Relaxed structures: Cu2Al3

Films of Cu2Al3 were cut with (0001), (10-10) or (10-11) faces. Each has the bulk's composition, and bare surfaces. The in-plane lattice was held at the bulk's, and all atoms relaxed.

The (10-10) surface of Cu2Al3 (P-3m1), 10.8 Å film, relaxed in PBE (VASP):
15
Lattice="4.1433 0 0 0 5.0445 0 0 0 22.568" pbc="T T F"
Al 0 1.769 6.459
Cu 0 4.264 6.527
Al 2.072 0.1 7.503
Al 0 3.248 8.806
Cu 0 0.763 8.945
Cu 2.072 4.274 9.99
Al 2.072 1.776 10.104
Al 0 0 11.284
Al 2.072 3.268 12.464
Cu 2.072 0.77 12.578
Cu 0 4.281 13.623
Al 0 1.797 13.762
Al 2.072 4.944 15.065
Cu 0 0.781 16.041
Al 0 3.275 16.109

The (10-11) surface of Cu2Al3 (P-3m1), 8.8 Å film, relaxed in PBE (VASP):
15
Lattice="4.1433 0 0 -2.0717 6.1905 0 0 0 20.6923" pbc="T T F"
Al 0 5.627 6.724
Cu 0 0.797 6.998
Al 2.072 2.114 7.291
Cu 0 3.364 7.858
Al 2.072 4.858 8.283
Al 0 1.322 9.439
Cu 2.072 2.847 9.835
Al 0 4.159 10.346
Cu 2.072 5.471 10.858
Al 2.072 0.806 11.253
Al 2.072 3.46 12.409
Cu 0 4.955 12.835
Al 0 0.014 13.401
Cu 2.072 1.331 13.694
Al 0 2.691 13.968
